Relaxed structures: CsF

In CsF, a fraction x of the F atoms was replaced by H. Every composition used one cell of 8 atoms with 4 of these sites, and the atoms and the lattice relaxed.

Cs2HF (P4/mmm), relaxed in PBEsol (VASP):
{"group": "P4/mmm", "cell": {"a": 4.288, "c": 6.061}, "sites": [["Cs", "1a", 0, 0, 0], ["Cs", "1d", 0.5, 0.5, 0.5], ["F", "1c", 0.5, 0.5, 0], ["H", "1b", 0, 0, 0.5]]}

Cs2HF (P4/mmm), relaxed in LDA (Quantum ESPRESSO):
{"group": "P4/mmm", "cell": {"a": 4.167, "c": 5.892}, "sites": [["Cs", "1a", 0, 0, 0], ["Cs", "1d", 0.5, 0.5, 0.5], ["F", "1c", 0.5, 0.5, 0], ["H", "1b", 0, 0, 0.5]]}

Cs4H3F (Pm-3m), relaxed in PBEsol (VASP):
{"group": "Pm-3m", "cell": {"a": 6.145}, "sites": [["Cs", "1b", 0.5, 0.5, 0.5], ["Cs", "3d", 0, 0, 0.5], ["F", "1a", 0, 0, 0], ["H", "3c", 0, 0.5, 0.5]]}

CsH (Fm-3m), relaxed in LDA (CP2K):
{"group": "Fm-3m", "cell": {"a": 6.269}, "sites": [["Cs", "4a", 0, 0, 0], ["H", "4b", 0, 0, 0.5]]}
